Tetragonal Ti2MnPt2CuMg2 from first principles

Ti2MnPt2CuMg2 was derived from Ti2MnPt2CuAl2 (P-4m2) by replacing Al by Mg.

Method
Structure relaxed by PBEsol in a DFT program. Relaxed separately: the hybrid HSE06, the machine-learned potential MACE-MPA-0 and the hybrid HSEsol.

Computing times, on virtual CPUs of a shared AMD EPYC server
Method | k-points | One run
PBEsol | 8×8×6 | 52 s on 1 CPU
r2SCAN | 8×8×6 | 46 s on 1 CPU
HSE06 | 7×7×5 | 70 s on 4 CPUs
HSEsol | 7×7×5 | 71 s on 4 CPUs
MACE-MPA-0 | n/a | under 1 s on 1 CPU
One run is the wall time to compute the 8-atom cell from scratch, at fixed geometry with those k-points, plus any analysis of its bands, orbitals and charges, which differs between methods.

The properties listed below are for a state with no moment on Mn. The formation energy's elemental references include antiferromagnetic fcc Mn. HSE06 tends to make a metal's bands too wide and its moments too large, so a GGA is often nearer to measurement. HSEsol tends to make a metal's bands too wide and its moments too large, so a GGA is often nearer to measurement. HSEsol is HSE06's screened hybrid on PBEsol in place of PBE. The density of states is a broadened average over interpolated bands, and can be 20% or more from the value at the Fermi level itself.

Structure
Tetragonal, P-4m2 (No. 115), with a = 4.307 Å, c = 6.211 Å
Mg 2g (1/2, 0, 0.255)
Ti 2g (0, 1/2, 0.235)
Mn 1a (0, 0, 0)
Cu 1c (1/2, 1/2, 1/2)
Pt 1b (1/2, 1/2, 0), 1d (0, 0, 1/2)

Properties
Formation energy (eV/atom): PBEsol gives −0.477, HSE06 gives −0.396, MACE-MPA-0 gives −0.495
Volume per atom (Å³): PBEsol gives 14.40, HSE06 gives 14.64, MACE-MPA-0 gives 15.28, HSEsol gives 14.27
Bulk modulus (GPa): PBEsol gives 157, MACE-MPA-0 gives 122
Density of states at E_F (states/eV per atom): PBEsol gives 0.44, HSE06 gives 0.30, HSEsol gives 0.30
Shear modulus (GPa): PBEsol gives 72, MACE-MPA-0 gives 42
Debye temperature from elasticity (K): PBEsol gives 378, MACE-MPA-0 gives 292
Highest phonon at Γ (cm⁻¹): PBEsol gives 350, MACE-MPA-0 gives 316

It has no band gap in PBEsol, and the states at the Fermi level are mainly Ti d and Mn d. It has none in HSE06 or HSEsol either.

Stability
At 0 K, PBEsol finds no imaginary vibration at the zone centre.